Relaxed structures: W4MoN5

Biaxial strain was applied to W4MoN5 in the (0001) plane. Positive strain is tensile. The atoms and the rest of the lattice relaxed, so that the only stress is the imposed one.

W4MoN5 (P-6m2), -1.6% biaxial strain in the (0001) plane, relaxed in PBEsol (VASP):
{"group": "P-6m2", "cell": {"a": 2.801, "c": 14.529}, "sites": [["Mo", "1a", 0, 0, 0], ["N", "1f", "2/3", "1/3", 0.5], ["N", "2i", "2/3", "1/3", 0.1029], ["N", "2i", "2/3", "1/3", 0.2989], ["W", "2g", 0, 0, 0.1991], ["W", "2g", 0, 0, 0.3996]]}

W4MoN5 (P-6m2), -0.8% biaxial strain in the (0001) plane, relaxed in PBEsol (VASP):
{"group": "P-6m2", "cell": {"a": 2.824, "c": 14.441}, "sites": [["Mo", "1a", 0, 0, 0], ["N", "1f", "2/3", "1/3", 0.5], ["N", "2i", "2/3", "1/3", 0.1027], ["N", "2i", "2/3", "1/3", 0.2991], ["W", "2g", 0, 0, 0.1991], ["W", "2g", 0, 0, 0.3996]]}

W4MoN5 (P-6m2), +0.8% biaxial strain in the (0001) plane, relaxed in PBEsol (VASP):
{"group": "P-6m2", "cell": {"a": 2.869, "c": 14.262}, "sites": [["Mo", "1a", 0, 0, 0], ["N", "1f", "2/3", "1/3", 0.5], ["N", "2i", "2/3", "1/3", 0.1027], ["N", "2i", "2/3", "1/3", 0.2992], ["W", "2g", 0, 0, 0.199], ["W", "2g", 0, 0, 0.3997]]}

W4MoN5 (P-6m2), +1.6% biaxial strain in the (0001) plane, relaxed in PBEsol (VASP):
{"group": "P-6m2", "cell": {"a": 2.892, "c": 14.183}, "sites": [["Mo", "1a", 0, 0, 0], ["N", "1f", "2/3", "1/3", 0.5], ["N", "2i", "2/3", "1/3", 0.1027], ["N", "2i", "2/3", "1/3", 0.2994], ["W", "2g", 0, 0, 0.199], ["W", "2g", 0, 0, 0.3998]]}

W4MoN5 (P-6m2), +1.6% biaxial strain in the (0001) plane, other dimensions held, relaxed in PBEsol (VASP):
{"group": "P-6m2", "cell": {"a": 2.892, "c": 14.358}, "sites": [["Mo", "1a", 0, 0, 0], ["N", "1f", "2/3", "1/3", 0.5], ["N", "2i", "2/3", "1/3", 0.1033], ["N", "2i", "2/3", "1/3", 0.2994], ["W", "2g", 0, 0, 0.1991], ["W", "2g", 0, 0, 0.3998]]}
